Monoclinic PbGeBr4 from first principles

This crystal was built from SrGeBr4 (C2) by replacing Sr by Pb.

We optimised the atoms and lattice with plane-wave rVV10 in our DFT code, keeping the symmetry. We then ran the hybrid HSE06 (VASP) and the hybrid DD-r2SCANH+SOC (our DFT code) on the result.

Computing times, on virtual CPUs of a shared AMD EPYC server
Method | k-points | One run
rVV10 (our DFT code) | 6×6×4 | 46 s on 1 CPU
r2SCAN+rVV10 (our DFT code) | 6×6×4 | 42 s on 1 CPU
TASK (GPAW) | 6×6×4 | not given
HSE06 (VASP) | 3×3×2 | not given
DD-r2SCANH+SOC (our DFT code) | 3×3×2 | 2.9 min on 2 CPUs
One run is the wall time to compute the 6-atom cell from scratch, at fixed geometry with those k-points, plus any analysis of its bands, orbitals and charges, which differs between methods. One run of DD-r2SCANH+SOC (our DFT code) leaves out the run for its permittivity.

The formation energy's elemental references include the Br2 molecule. DD-r2SCANH is a dielectric-dependent global hybrid on r2SCAN, whose share of exact exchange is 1/ε∞. By the cell's electronic permittivity in r2SCAN, 1/ε∞ is 20.6%. The geometry comes from the rVV10 functional, which tends to make lattice constants too large, by up to about 3%.

The crystal is monoclinic (C2). Its primitive cell in extended XYZ format, in Å:
6
Lattice="6.3636 -2.1432 -0.037 6.3636 2.1432 -0.037 -1.4203 0 7.2711" pbc="T T T"
Ge 5.653 -0.089 3.599
Br 6.882 0.003 6.204
Br 4.424 0.003 0.993
Br 1.1 0.182 2.867
Br 10.207 0.182 4.33
Pb 6.364 -2.128 -0.037

Ge has 6 Br at 2.71 to 3.11 Å; Pb has 6 Br at 3.06 to 3.08 Å.

Property | Method and value
Band gap (eV) | rVV10 gives 2.17, HSE06 gives 3.16, DD-r2SCANH+SOC gives 3.47
Formation energy (eV/atom) | rVV10 gives −1.020
Volume per atom (Å³) | rVV10 gives 33.02
Bulk modulus (GPa) | rVV10 gives 17
Harmonic-mean electron mass (m_e) | rVV10 gives 0.403

In rVV10 the gap is nearly direct; the valence edge is mainly Br p; the conduction edge is mainly Pb p and Ge p. TASK in the program GPAW disagrees on the harmonic-mean electron mass, giving 0.588 m_e.

At 0 K, rVV10 finds no imaginary vibration at the zone centre, though r2SCAN+rVV10 in our DFT code finds a vibration that is very soft or unstable.